Relaxed structures: ZnSiN2

One point defect at a time was put into ZnSiN2: Zn-on-N antisite (next to 3 Si and 1 Zn); Si vacancy; Zn vacancy. The perfect cell has 28 atoms. Its lattice was held, and the atoms relaxed.

A neutral Zn-on-N antisite (next to 3 Si and 1 Zn) in ZnSiN2 (R3m), 28-atom cell, spin-polarized, relaxed in PBEsol:
{"group": "R3", "cell": {"a": 8.084, "c": 15.475}, "sites": [["N", "3a", 0, 0, 0.9745], ["N", "9b", 0.0284, 0.2193, 0.1585], ["N", "9b", 0.0486, 0.2465, 0.6389], ["N", "9b", 0.1316, 0.7106, 0.9708], ["N", "9b", 0.1476, 0.7022, 0.4905], ["Si", "3a", 0, 0, 0.867], ["Si", "9b", 0.0547, 0.2708, 0.5306], ["Si", "9b", 0.1312, 0.7019, 0.8628], ["Zn", "3a", 0, 0, 0.3282], ["Zn", "3a", 0, 0, 0.4769], ["Zn", "9b", 0.0536, 0.2389, 0.0264], ["Zn", "9b", 0.1491, 0.7125, 0.3558]]}

A neutral Si vacancy in ZnSiN2 (R3m), 28-atom cell, spin-polarized, relaxed in PBEsol:
{"group": "R3", "cell": {"a": 8.084, "c": 15.475}, "sites": [["N", "3a", 0, 0, 0.1468], ["N", "3a", 0, 0, 0.633], ["N", "9b", 0.0373, 0.236, 0.3001], ["N", "9b", 0.0476, 0.2362, 0.7799], ["N", "9b", 0.1096, 0.7228, 0.6269], ["N", "9b", 0.1417, 0.7111, 0.1122], ["Si", "9b", 0.0544, 0.2402, 0.669], ["Si", "9b", 0.1336, 0.7072, 0.0012], ["Zn", "3a", 0, 0, 0.4991], ["Zn", "9b", 0.0504, 0.2491, 0.1634], ["Zn", "9b", 0.1442, 0.714, 0.5021]]}
